Relaxed structures: Ta3AlC2

A uniaxial stress strained Ta3AlC2 along [1-100]. Positive strain is tensile. The atoms and the rest of the lattice relaxed, so that the only stress is the imposed one.

Ta3AlC2 (P63/mmc), +0.5% uniaxial strain along [1-100], relaxed in r2SCAN:
{"group": "Cmcm", "cell": {"a": 3.084, "b": 5.374, "c": 19.178}, "sites": [["Al", "4c", 0, 0.0017, 0.25], ["C", "8f", 0, 0.3329, 0.5682], ["Ta", "4a", 0, 0, 0], ["Ta", "8f", 0, 0.3341, 0.1342]]}

Ta3AlC2 (P63/mmc), +0.5% uniaxial strain along [1-100], relaxed in PBEsol:
{"group": "Cmcm", "cell": {"a": 3.071, "b": 5.352, "c": 19.091}, "sites": [["Al", "4c", 0, 0.0017, 0.25], ["C", "8f", 0, 0.3329, 0.5684], ["Ta", "4a", 0, 0, 0], ["Ta", "8f", 0, 0.3341, 0.1339]]}

Ta3AlC2 (P63/mmc), +0.5% uniaxial strain along [1-100], relaxed in HSE06:
{"group": "Cmcm", "cell": {"a": 3.077, "b": 5.36, "c": 19.159}, "sites": [["Al", "4c", 0, 0.0015, 0.25], ["C", "8f", 0, 0.333, 0.5681], ["Ta", "4a", 0, 0, 0], ["Ta", "8f", 0, 0.334, 0.1339]]}

Ta3AlC2 (P63/mmc), +1% uniaxial strain along [1-100], relaxed in r2SCAN:
{"group": "Cmcm", "cell": {"a": 3.081, "b": 5.401, "c": 19.152}, "sites": [["Al", "4c", 0, 0.0032, 0.25], ["C", "8f", 0, 0.3326, 0.5682], ["Ta", "4a", 0, 0, 0], ["Ta", "8f", 0, 0.3347, 0.1341]]}

Ta3AlC2 (P63/mmc), +1% uniaxial strain along [1-100], relaxed in PBEsol:
{"group": "Cmcm", "cell": {"a": 3.068, "b": 5.379, "c": 19.064}, "sites": [["Al", "4c", 0, 0.0033, 0.25], ["C", "8f", 0, 0.3325, 0.5684], ["Ta", "4a", 0, 0, 0], ["Ta", "8f", 0, 0.3349, 0.1339]]}

Ta3AlC2 (P63/mmc), +1% uniaxial strain along [1-100], relaxed in HSE06:
{"group": "Cmcm", "cell": {"a": 3.074, "b": 5.387, "c": 19.133}, "sites": [["Al", "4c", 0, 0.003, 0.25], ["C", "8f", 0, 0.3326, 0.5681], ["Ta", "4a", 0, 0, 0], ["Ta", "8f", 0, 0.3347, 0.1339]]}

Ta3AlC2 (P63/mmc), +1.5% uniaxial strain along [1-100], relaxed in r2SCAN:
{"group": "Cmcm", "cell": {"a": 3.078, "b": 5.427, "c": 19.125}, "sites": [["Al", "4c", 0, 0.0046, 0.25], ["C", "8f", 0, 0.3322, 0.5683], ["Ta", "4a", 0, 0, 0], ["Ta", "8f", 0, 0.3353, 0.1341]]}

Ta3AlC2 (P63/mmc), +1.5% uniaxial strain along [1-100], relaxed in PBEsol:
{"group": "Cmcm", "cell": {"a": 3.066, "b": 5.406, "c": 19.037}, "sites": [["Al", "4c", 0, 0.0049, 0.25], ["C", "8f", 0, 0.3321, 0.5684], ["Ta", "4a", 0, 0, 0], ["Ta", "8f", 0, 0.3357, 0.1338]]}

Ta3AlC2 (P63/mmc), +1.5% uniaxial strain along [1-100], relaxed in r2SCAN+SOC:
{"group": "Cmcm", "cell": {"a": 3.077, "b": 5.425, "c": 19.112}, "sites": [["Al", "4c", 0, 0.0045, 0.25], ["C", "8f", 0, 0.3323, 0.5682], ["Ta", "4a", 0, 0, 0], ["Ta", "8f", 0, 0.3353, 0.1341]]}

Ta3AlC2 (P63/mmc), +1.5% uniaxial strain along [1-100], relaxed in HSE06:
{"group": "Cmcm", "cell": {"a": 3.071, "b": 5.414, "c": 19.107}, "sites": [["Al", "4c", 0, 0.0044, 0.25], ["C", "8f", 0, 0.3322, 0.5681], ["Ta", "4a", 0, 0, 0], ["Ta", "8f", 0, 0.3354, 0.1339]]}

Ta3AlC2 (P63/mmc), +1.5% uniaxial strain along [1-100], other dimensions held, relaxed in r2SCAN:
{"group": "Cmcm", "cell": {"a": 3.087, "b": 5.427, "c": 19.201}, "sites": [["Al", "4c", 0, 0.0037, 0.25], ["C", "8f", 0, 0.3324, 0.5681], ["Ta", "4a", 0, 0, 0], ["Ta", "8f", 0, 0.335, 0.1338]]}

Ta3AlC2 (P63/mmc), +1.5% uniaxial strain along [1-100], other dimensions held, relaxed in PBEsol:
{"group": "Cmcm", "cell": {"a": 3.075, "b": 5.406, "c": 19.116}, "sites": [["Al", "4c", 0, 0.004, 0.25], ["C", "8f", 0, 0.3323, 0.5683], ["Ta", "4a", 0, 0, 0], ["Ta", "8f", 0, 0.3353, 0.1335]]}

Ta3AlC2 (P63/mmc), +1.5% uniaxial strain along [1-100], other dimensions held, relaxed in HSE06:
{"group": "Cmcm", "cell": {"a": 3.079, "b": 5.414, "c": 19.184}, "sites": [["Al", "4c", 0, 0.0037, 0.25], ["C", "8f", 0, 0.3324, 0.568], ["Ta", "4a", 0, 0, 0], ["Ta", "8f", 0, 0.335, 0.1336]]}
